Relaxed structures: Al8PAs5Sb2

One point defect at a time was put into Al8PAs5Sb2: As-on-Al antisite (site 2 of 8); Sb-on-As antisite (site 4 of 5); Al interstitial. The perfect cell has 48 atoms. Its lattice was held, and the atoms relaxed.

Al8PAs5Sb2 (Pm), relaxed in r2SCAN:
{"group": "Pm", "cell": {"a": 9.988, "b": 4.086, "c": 10.01, "beta": 109.51}, "sites": [["Al", "1a", 0.239, 0, 0.7493], ["Al", "1a", 0.505, 0, 0.5186], ["Al", "1a", 0.7716, 0, 0.2532], ["Al", "1a", 0.9796, 0, 0.974], ["Al", "1b", 0.1329, 0.5, 0.3885], ["Al", "1b", 0.3752, 0.5, 0.111], ["Al", "1b", 0.6186, 0.5, 0.8768], ["Al", "1b", 0.8784, 0.5, 0.6268], ["As", "1a", 0.2545, 0, 0.5088], ["As", "1a", 0.7415, 0, 0.9968], ["As", "1b", 0.3666, 0.5, 0.8645], ["As", "1b", 0.6318, 0.5, 0.6353], ["As", "1b", 0.8857, 0.5, 0.3817], ["P", "1a", 0.994, 0, 0.7401], ["Sb", "1a", 0.5097, 0, 0.256], ["Sb", "1b", 0.116, 0.5, 0.1186]]}

Al8PAs5Sb2 (Pm), relaxed in PBEsol:
{"group": "Pm", "cell": {"a": 9.97, "b": 4.082, "c": 9.992, "beta": 109.53}, "sites": [["Al", "1a", 0.2383, 0, 0.7492], ["Al", "1a", 0.5056, 0, 0.519], ["Al", "1a", 0.7723, 0, 0.2534], ["Al", "1a", 0.979, 0, 0.9733], ["Al", "1b", 0.1334, 0.5, 0.3883], ["Al", "1b", 0.3752, 0.5, 0.111], ["Al", "1b", 0.6182, 0.5, 0.8771], ["Al", "1b", 0.8787, 0.5, 0.627], ["As", "1a", 0.2548, 0, 0.5089], ["As", "1a", 0.741, 0, 0.9969], ["As", "1b", 0.366, 0.5, 0.8639], ["As", "1b", 0.6324, 0.5, 0.6358], ["As", "1b", 0.8861, 0.5, 0.3819], ["P", "1a", 0.9936, 0, 0.7396], ["Sb", "1a", 0.5101, 0, 0.2563], ["Sb", "1b", 0.1155, 0.5, 0.1182]]}

A neutral As-on-Al antisite (site 2 of 8) in Al8PAs5Sb2 (Pm), 48-atom cell, relaxed in r2SCAN:
48
Lattice="-3.3366 0 9.4144 10.01 0 0.0001 0 12.2589 0" pbc="T T T"
Sb 0.789 2.026 1.092
Sb 0.794 6.129 1.124
Sb 0.789 10.233 1.092
Al 3.443 2.059 1.241
Al 3.436 6.129 1.231
Al 3.443 10.2 1.241
Al 6.692 4.112 2.243
Al 6.692 8.147 2.243
As 6.749 0 2.255
As 4.198 0 2.412
As 4.238 4.098 2.379
As 4.238 8.161 2.379
Al -0.135 2.05 3.539
As 7.444 2.172 3.548
As 7.425 6.129 3.459
As 7.444 10.087 3.548
Al -0.135 10.209 3.539
Al -0.15 6.129 3.554
Al 3.508 4.105 4.734
Al 3.508 8.154 4.734
Sb 0.871 0 4.792
Al 3.516 0 4.786
Sb 0.866 4.088 4.807
Sb 0.866 8.171 4.807
Al 6.711 6.129 5.835
As 4.25 2.072 5.921
Al 6.707 2.072 5.879
As 4.254 6.129 5.948
As 4.25 10.186 5.921
Al 6.707 10.187 5.879
As 7.529 0 6.956
As 7.503 4.106 7.021
As 7.503 8.153 7.021
Al -0.027 0 7.257
Al -0.043 4.087 7.269
Al -0.043 8.172 7.269
Al 3.34 2.06 8.224
Al 3.34 10.199 8.224
As 0.864 2.044 8.335
As 0.869 6.129 8.329
Al 3.346 6.129 8.27
As 0.864 10.214 8.335
P 4.125 0 9.131
Al 6.486 0 9.172
Al 6.476 4.094 9.253
Al 6.476 8.165 9.253
P 4.086 4.084 9.356
P 4.086 8.174 9.356

A neutral As-on-Al antisite (site 2 of 8) in Al8PAs5Sb2 (Pm), 48-atom cell, relaxed in PBEsol:
48
Lattice="-3.3319 0 9.3965 9.9918 0 -0.0014 0 12.2466 0" pbc="T T T"
Sb 0.788 2.024 1.084
Sb 0.79 6.123 1.118
Sb 0.788 10.223 1.084
Al 3.434 2.056 1.244
Al 3.426 6.123 1.232
Al 3.434 10.191 1.244
As 6.739 0 2.239
Al 6.681 4.108 2.23
Al 6.681 8.139 2.23
As 4.192 0 2.409
As 4.229 4.093 2.376
As 4.229 8.153 2.376
As 7.408 6.123 3.444
Al -0.135 2.047 3.53
As 7.424 2.162 3.525
Al -0.15 6.123 3.549
As 7.424 10.084 3.525
Al -0.135 10.199 3.53
Al 3.504 4.101 4.73
Al 3.504 8.146 4.73
Sb 0.874 0 4.781
Al 3.515 0 4.782
Sb 0.866 4.083 4.8
Sb 0.866 8.164 4.8
Al 6.701 6.123 5.816
As 4.244 2.069 5.919
Al 6.697 2.069 5.86
As 4.247 6.123 5.942
As 4.244 10.178 5.919
Al 6.697 10.177 5.86
As 7.516 0 6.936
As 7.49 4.102 7
As 7.49 8.144 7
Al -0.026 0 7.246
Al -0.044 4.082 7.259
Al -0.044 8.164 7.259
Al 3.331 2.06 8.215
Al 3.331 10.187 8.215
As 0.861 2.043 8.322
As 0.868 6.123 8.314
Al 3.34 6.123 8.256
As 0.861 10.204 8.322
P 4.105 0 9.136
Al 6.468 0 9.149
Al 6.458 4.09 9.229
Al 6.458 8.157 9.229
P 4.074 4.081 9.333
P 4.074 8.165 9.333

A neutral Sb-on-As antisite (site 4 of 5) in Al8PAs5Sb2 (Pm), 48-atom cell, relaxed in r2SCAN:
48
Lattice="-3.3366 0 9.4144 10.01 0 0.0001 0 12.2589 0" pbc="T T T"
Sb 0.797 2.043 1.084
Sb 0.797 6.127 1.091
Sb 0.797 10.218 1.091
Al 3.442 6.142 1.225
Al 3.442 10.203 1.225
Al 3.427 2.043 1.262
Al 6.685 8.173 2.246
Al 6.705 4.104 2.274
Al 6.705 12.241 2.274
As 4.243 4.107 2.358
As 4.231 8.173 2.39
As 4.243 12.238 2.358
As 7.455 2.043 3.433
Al -0.125 2.043 3.517
Al -0.164 6.14 3.523
As 7.413 6.147 3.462
Al -0.164 10.205 3.523
As 7.413 10.198 3.462
Al 3.46 4.207 4.685
Al 3.46 12.138 4.685
Sb 0.831 4.105 4.789
Sb 0.864 8.173 4.782
Al 3.509 8.173 4.756
Sb 0.831 12.241 4.789
Al 6.854 2.043 5.823
Al 6.718 6.135 5.831
Al 6.718 10.21 5.831
Sb 4.245 2.043 5.947
As 4.257 6.158 5.956
As 4.257 10.187 5.956
As -2.472 4.106 6.994
As 7.507 8.173 6.989
As -2.472 12.239 6.994
Al -0.037 8.173 7.241
Al -0.017 4.102 7.275
Al -0.017 12.243 7.275
As 0.878 6.148 8.326
Al 3.348 6.136 8.278
As 0.878 10.197 8.326
Al 3.348 10.209 8.278
As 0.841 2.043 8.36
Al 3.301 2.043 8.402
Al 6.481 0 9.221
Al 6.481 4.086 9.221
Al 6.485 8.173 9.228
P 4.093 4.107 9.396
P 4.098 8.173 9.365
P 4.093 12.239 9.396

A neutral Sb-on-As antisite (site 4 of 5) in Al8PAs5Sb2 (Pm), 48-atom cell, relaxed in PBEsol:
48
Lattice="-3.3319 0 9.3965 9.9918 0 -0.0014 0 12.2466 0" pbc="T T T"
Sb 0.793 2.041 1.076
Sb 0.793 6.118 1.084
Sb 0.793 10.21 1.084
Al 3.431 6.136 1.227
Al 3.431 10.193 1.227
Al 3.417 2.041 1.265
Al 6.671 8.164 2.232
Al 6.694 4.101 2.263
Al 6.694 12.228 2.263
As 4.234 4.103 2.355
As 4.22 8.164 2.389
As 4.234 12.226 2.355
As 7.438 2.041 3.418
As 7.395 6.143 3.449
As 7.395 10.186 3.449
Al -0.124 2.041 3.509
Al -0.164 6.134 3.515
Al -0.164 10.195 3.515
Al 3.455 4.203 4.68
Al 3.455 12.126 4.68
Sb 0.829 4.1 4.783
Sb 0.866 8.164 4.772
Al 3.506 8.164 4.753
Sb 0.829 12.229 4.783
Al 6.846 2.041 5.805
Al 6.709 6.129 5.816
Al 6.709 10.2 5.816
Sb 4.24 2.041 5.94
As 4.252 6.151 5.951
As 4.252 10.178 5.951
As -2.465 4.102 6.976
As 7.494 8.164 6.972
As -2.465 12.227 6.976
Al -0.038 8.164 7.229
Al -0.016 4.099 7.268
Al -0.016 12.23 7.268
As 0.839 2.041 8.347
As 0.878 6.144 8.312
Al 3.342 6.13 8.264
As 0.878 10.185 8.312
Al 3.342 10.199 8.264
Al 3.295 2.041 8.389
Al 6.461 0.001 9.195
Al 6.461 4.081 9.195
Al 6.468 8.164 9.206
P 4.087 8.164 9.343
P 4.08 4.103 9.374
P 4.08 12.226 9.374

A neutral Al interstitial in Al8PAs5Sb2 (Pm), 48-atom cell, spin-polarized, relaxed in r2SCAN:
49
Lattice="-3.3366 0 9.4144 10.01 0 0.0001 0 12.2589 0" pbc="T T T"
Sb 0.773 2.043 1.086
Sb 0.817 6.131 1.063
Sb 0.817 10.214 1.063
Al 3.481 2.043 1.228
Al 3.454 6.16 1.229
Al 3.454 10.185 1.229
Al 6.706 4.121 2.227
Al 6.706 12.224 2.227
Al 6.716 8.173 2.259
As 4.256 4.134 2.374
As 4.26 8.173 2.393
As 4.256 12.212 2.374
As 7.29 2.043 3.44
Al -0.333 2.043 3.543
As 7.44 6.132 3.458
Al -0.14 6.164 3.479
Al -0.14 10.181 3.479
As 7.44 10.213 3.458
Al 2.353 2.043 3.647
Al 3.522 8.173 4.744
Sb 0.841 4.131 4.819
Al 3.576 4.193 4.787
Sb 0.88 8.173 4.796
Sb 0.841 12.215 4.819
Al 3.576 12.152 4.787
Al 6.706 2.043 5.839
Al 6.747 6.141 5.833
Al 6.747 10.205 5.833
As 4.236 2.043 5.959
As 4.294 6.187 5.991
As 4.294 10.158 5.991
As 7.503 0.005 6.981
As 7.503 4.081 6.981
As 7.531 8.173 6.986
Al -0.056 0.008 7.304
Al -0.056 4.079 7.304
Al -0.027 8.173 7.262
As 0.885 2.043 8.316
Al 3.354 2.043 8.29
As 0.876 6.131 8.32
Al 3.349 6.143 8.29
As 0.876 10.214 8.32
Al 3.349 10.203 8.29
Al 6.46 4.1 9.211
Al 6.478 8.173 9.211
Al 6.46 12.245 9.211
P 4.086 4.096 9.353
P 4.095 8.173 9.376
P 4.086 12.25 9.353

A neutral Al interstitial in Al8PAs5Sb2 (Pm), 48-atom cell, spin-polarized, relaxed in PBEsol:
49
Lattice="-3.3319 0 9.3965 9.9918 0 -0.0014 0 12.2466 0" pbc="T T T"
Sb 0.783 2.041 1.095
Sb 0.811 6.127 1.052
Sb 0.811 10.202 1.052
Al 3.486 2.041 1.175
Al 3.44 6.148 1.237
Al 3.44 10.181 1.237
Al 6.686 4.113 2.214
Al 6.686 12.216 2.214
Al 6.705 8.164 2.257
As 4.23 4.112 2.381
As 4.25 8.164 2.392
As 4.23 12.217 2.381
As 7.272 2.041 3.42
As 7.417 6.12 3.445
As 7.417 10.209 3.445
Al -0.323 2.041 3.549
Al -0.142 6.158 3.47
Al -0.142 10.171 3.47
Al 2.4 2.041 3.63
Al 3.509 8.164 4.738
Sb 0.847 4.129 4.806
Al 3.57 4.216 4.803
Sb 0.871 8.164 4.795
Al 3.57 12.112 4.803
Sb 0.847 12.2 4.806
Al 6.689 2.041 5.81
Al 6.745 6.134 5.818
Al 6.745 10.195 5.818
As 4.219 2.041 5.93
As 4.297 6.201 6.001
As 4.297 10.127 6.001
As 7.482 0.011 6.962
As 7.482 4.072 6.962
As -2.469 8.164 6.97
Al -0.063 0 7.282
Al -0.063 4.082 7.282
Al -0.025 8.164 7.264
As 0.894 2.041 8.261
Al 3.357 2.041 8.263
As 0.874 6.121 8.312
Al 3.342 6.136 8.288
As 0.874 10.208 8.312
Al 3.342 10.192 8.288
Al 6.445 4.088 9.195
Al 6.454 8.164 9.184
Al 6.445 12.241 9.195
P 4.073 4.087 9.33
P 4.073 12.242 9.33
P 4.078 8.164 9.364
